Relaxed structures: ZnSiN2

Biaxial strain was applied to ZnSiN2 in the (001) plane. Positive strain is tensile. Indices refer to the conventional cell of the ordered crystal (I-42d). The atoms and the rest of the lattice relaxed, so that the only stress is the imposed one.

ZnSiN2 (I-42d), -1% biaxial strain in the (001) plane, relaxed in r2SCAN (VASP):
{"group": "I-42d", "cell": {"a": 4.399, "c": 8.389}, "sites": [["N", "8d", 0.194, 0.75, 0.625], ["Si", "4b", 0, 0, 0.5], ["Zn", "4a", 0, 0, 0]]}

ZnSiN2 (I-42d), -1% biaxial strain in the (001) plane, relaxed in PBEsol (Quantum ESPRESSO):
{"group": "I-42d", "cell": {"a": 4.384, "c": 8.425}, "sites": [["N", "8d", 0.1969, 0.75, 0.625], ["Si", "4b", 0, 0, 0.5], ["Zn", "4a", 0, 0, 0]]}

ZnSiN2 (I-42d), -0.5% biaxial strain in the (001) plane, relaxed in r2SCAN (VASP):
{"group": "I-42d", "cell": {"a": 4.422, "c": 8.345}, "sites": [["N", "8d", 0.1937, 0.75, 0.625], ["Si", "4b", 0, 0, 0.5], ["Zn", "4a", 0, 0, 0]]}

ZnSiN2 (I-42d), -0.5% biaxial strain in the (001) plane, relaxed in PBEsol (Quantum ESPRESSO):
{"group": "I-42d", "cell": {"a": 4.407, "c": 8.379}, "sites": [["N", "8d", 0.1966, 0.75, 0.625], ["Si", "4b", 0, 0, 0.5], ["Zn", "4a", 0, 0, 0]]}

ZnSiN2 (I-42d), +0.5% biaxial strain in the (001) plane, relaxed in r2SCAN (VASP):
{"group": "I-42d", "cell": {"a": 4.466, "c": 8.255}, "sites": [["N", "8d", 0.1929, 0.75, 0.625], ["Si", "4b", 0, 0, 0.5], ["Zn", "4a", 0, 0, 0]]}

ZnSiN2 (I-42d), +0.5% biaxial strain in the (001) plane, relaxed in PBEsol (Quantum ESPRESSO):
{"group": "I-42d", "cell": {"a": 4.451, "c": 8.287}, "sites": [["N", "8d", 0.1959, 0.75, 0.625], ["Si", "4b", 0, 0, 0.5], ["Zn", "4a", 0, 0, 0]]}

ZnSiN2 (I-42d), +1% biaxial strain in the (001) plane, relaxed in r2SCAN (VASP):
{"group": "I-42d", "cell": {"a": 4.488, "c": 8.208}, "sites": [["N", "8d", 0.1925, 0.75, 0.625], ["Si", "4b", 0, 0, 0.5], ["Zn", "4a", 0, 0, 0]]}

ZnSiN2 (I-42d), +1% biaxial strain in the (001) plane, relaxed in PBEsol (Quantum ESPRESSO):
{"group": "I-42d", "cell": {"a": 4.473, "c": 8.24}, "sites": [["N", "8d", 0.1956, 0.75, 0.625], ["Si", "4b", 0, 0, 0.5], ["Zn", "4a", 0, 0, 0]]}

ZnSiN2 (I-42d), +1% biaxial strain in the (001) plane, other dimensions held, relaxed in r2SCAN (VASP):
{"group": "I-42d", "cell": {"a": 4.488, "c": 8.3}, "sites": [["N", "8d", 0.1921, 0.75, 0.625], ["Si", "4b", 0, 0, 0.5], ["Zn", "4a", 0, 0, 0]]}

ZnSiN2 (I-42d), +1% biaxial strain in the (001) plane, other dimensions held, relaxed in PBEsol (Quantum ESPRESSO):
{"group": "I-42d", "cell": {"a": 4.473, "c": 8.333}, "sites": [["N", "8d", 0.1951, 0.75, 0.625], ["Si", "4b", 0, 0, 0.5], ["Zn", "4a", 0, 0, 0]]}
